Relaxed structures: ScGa3

Biaxial strain was applied to ScGa3 in the (111) plane. Positive strain is tensile. The atoms and the rest of the lattice relaxed, so that the only stress is the imposed one.

ScGa3 (Pm-3m), -0.75% biaxial strain in the (111) plane, relaxed in PBEsol (our DFT code):
{"group": "R-3m", "cell": {"a": 5.687, "c": 7.058}, "sites": [["Ga", "9e", 0, 0.5, 0], ["Sc", "3a", 0, 0, 0]]}

ScGa3 (Pm-3m), -0.75% biaxial strain in the (111) plane, relaxed in PBE (GPAW):
{"group": "R-3m", "cell": {"a": 5.789, "c": 7.185}, "sites": [["Ga", "9e", 0, 0.5, 0], ["Sc", "3a", 0, 0, 0]]}

ScGa3 (Pm-3m), -0.75% biaxial strain in the (111) plane, relaxed in r2SCAN (our DFT code):
{"group": "R-3m", "cell": {"a": 5.724, "c": 7.102}, "sites": [["Ga", "9e", 0, 0.5, 0], ["Sc", "3a", 0, 0, 0]]}

ScGa3 (Pm-3m), -1.5% biaxial strain in the (111) plane, relaxed in PBEsol (our DFT code):
{"group": "R-3m", "cell": {"a": 5.644, "c": 7.103}, "sites": [["Ga", "9e", 0, 0.5, 0], ["Sc", "3a", 0, 0, 0]]}

ScGa3 (Pm-3m), -1.5% biaxial strain in the (111) plane, relaxed in PBE (GPAW):
{"group": "R-3m", "cell": {"a": 5.745, "c": 7.231}, "sites": [["Ga", "9e", 0, 0.5, 0], ["Sc", "3a", 0, 0, 0]]}

ScGa3 (Pm-3m), -1.5% biaxial strain in the (111) plane, relaxed in r2SCAN (our DFT code):
{"group": "R-3m", "cell": {"a": 5.681, "c": 7.145}, "sites": [["Ga", "9e", 0, 0.5, 0], ["Sc", "3a", 0, 0, 0]]}

ScGa3 (Pm-3m), -2.25% biaxial strain in the (111) plane, relaxed in PBEsol (our DFT code):
{"group": "R-3m", "cell": {"a": 5.601, "c": 7.141}, "sites": [["Ga", "9e", 0, 0.5, 0], ["Sc", "3a", 0, 0, 0]]}

ScGa3 (Pm-3m), -2.25% biaxial strain in the (111) plane, relaxed in PBE (GPAW):
{"group": "R-3m", "cell": {"a": 5.701, "c": 7.278}, "sites": [["Ga", "9e", 0, 0.5, 0], ["Sc", "3a", 0, 0, 0]]}

ScGa3 (Pm-3m), -2.25% biaxial strain in the (111) plane, relaxed in r2SCAN (our DFT code):
{"group": "R-3m", "cell": {"a": 5.637, "c": 7.192}, "sites": [["Ga", "9e", 0, 0.5, 0], ["Sc", "3a", 0, 0, 0]]}

ScGa3 (Pm-3m), -2.25% biaxial strain in the (111) plane, other dimensions held, relaxed in PBEsol (our DFT code):
{"group": "R-3m", "cell": {"a": 5.601, "c": 7.018}, "sites": [["Ga", "9e", 0, 0.5, 0], ["Sc", "3a", 0, 0, 0]]}

ScGa3 (Pm-3m), -2.25% biaxial strain in the (111) plane, other dimensions held, relaxed in PBE (GPAW):
{"group": "R-3m", "cell": {"a": 5.701, "c": 7.143}, "sites": [["Ga", "9e", 0, 0.5, 0], ["Sc", "3a", 0, 0, 0]]}

ScGa3 (Pm-3m), -2.25% biaxial strain in the (111) plane, other dimensions held, relaxed in r2SCAN (our DFT code):
{"group": "R-3m", "cell": {"a": 5.637, "c": 7.063}, "sites": [["Ga", "9e", 0, 0.5, 0], ["Sc", "3a", 0, 0, 0]]}
